Computed properties of Al2InB2As5 (Cm)

Al2InB2As5 was modelled from Ga3B2As5 (Imm2; itself made from GaAs by substitution) by replacing Ga by Al, then replacing 33.3% of the Al by In in an ordered pattern.

Method
r2SCAN: meta-GGA DFT (our DFT code), gave the structure
G0W0@HSE06: many-body GW (VASP), at the r2SCAN geometry
PBEsol: plane-wave DFT (our DFT code), relaxed for itself

Computing times, on virtual CPUs of a shared AMD EPYC server
Method | k-points | One run
r2SCAN (our DFT code) | 7×7×7 | 3.4 min on 1 CPU
r2SCAN (GPAW) | 7×7×7 | not given
PBEsol (our DFT code) | 7×7×7 | 2.1 min on 1 CPU
MS0 (VASP) | 7×7×7 | not given
r2SCAN+rVV10 (our DFT code) | 7×7×7 | 1.8 min on 1 CPU
r2SCANh (our DFT code) | 4×4×4 | 2.1 min on 2 CPUs
HSE06 (our DFT code) | 4×4×4 | 80 s on 2 CPUs
G0W0@HSE06 (VASP) | 3×3×3 | not given
evGW0@PBEsol (VASP) | 3×3×3 | not given
One run is the wall time to compute the 10-atom cell from scratch, at fixed geometry with those k-points, plus any analysis of its bands, orbitals and charges, which differs between methods. Semilocal runs correct the energies, forces and stresses of r2SCANh (our DFT code) and HSE06 (our DFT code) for a coarse k-mesh, and a single run's time leaves them out.

The G0W0@HSE06 gap is rough, as its basis and k-mesh aren't fully converged.

Properties
Property | r2SCAN | G0W0@HSE06 | PBEsol
Band gap (eV) | 0.63 | 1.23 | 0.22
Formation energy (eV/atom) | −0.181 | n/a | −0.054
Volume per atom (Å³) | 19.79 | n/a | 19.56
Bulk modulus (GPa) | n/a | n/a | 85

In r2SCAN the gap is direct; the valence edge is mainly As p. The self-consistent evGW0@PBEsol in the program VASP gives a band gap of 0.98 eV.

Stability
At 0 K, r2SCAN finds no imaginary vibration at the zone centre. Its r2SCAN energy of mixing from Al3B2As5 and In3B2As5 in the Imm2 structure is +7 meV/atom.

Structure
The crystal is monoclinic (Cm). Its primitive cell in fractional coordinates:
a, b, c = 3.77, 5.525, 10.071 Å; α, β, γ = 74.1°, 100.79°, 90°
B 0.5922 0.4144 0.1844
B 0.4082 0.5938 0.8165
In 0.7995 0.2048 0.5989
Al 0.1968 0.8051 0.3936
Al 0.0033 0.9964 0.0066
As 0.3131 0.8776 0.6262
As 0.6797 0.5558 0.3594
As 0.1003 0.1966 0.2006
As 0.4998 0.7185 0.9996
As 0.9072 0.3869 0.8143